Relaxed structures: Mg2As2O7

Films of Mg2As2O7 with (110) faces were cut to different thicknesses. Each has the bulk's composition, and bare surfaces. The in-plane lattice was held at the bulk's, and all atoms relaxed.

The (110) surface of Mg2As2O7 (C2/m), 10.4 Å film, relaxed in PBE:
22
Lattice="4.8296 0 0 -0.7796 5.4008 0 0 0 22.3539" pbc="T T F"
O 3.062 2.045 6.382
O -0.085 4.453 6.708
Mg 1.641 0.804 7.222
As 4.035 3.055 7.325
O 0.329 2.056 8.166
O 2.817 3.55 8.532
O 2.312 0.539 9.072
As 2.435 4.696 9.794
Mg 0.865 1.742 10.215
O 3.837 5.315 10.508
O 1.515 3.678 10.788
O 4.246 2.518 11.566
O 1.924 0.881 11.846
Mg 0.066 4.454 12.139
As 3.326 1.5 12.56
O 4.229 0.257 13.282
O 2.944 2.646 13.822
O 0.603 4.14 14.188
As 1.726 3.141 15.028
Mg -0.709 5.392 15.132
O 1.016 1.743 15.646
O 2.699 4.151 15.971
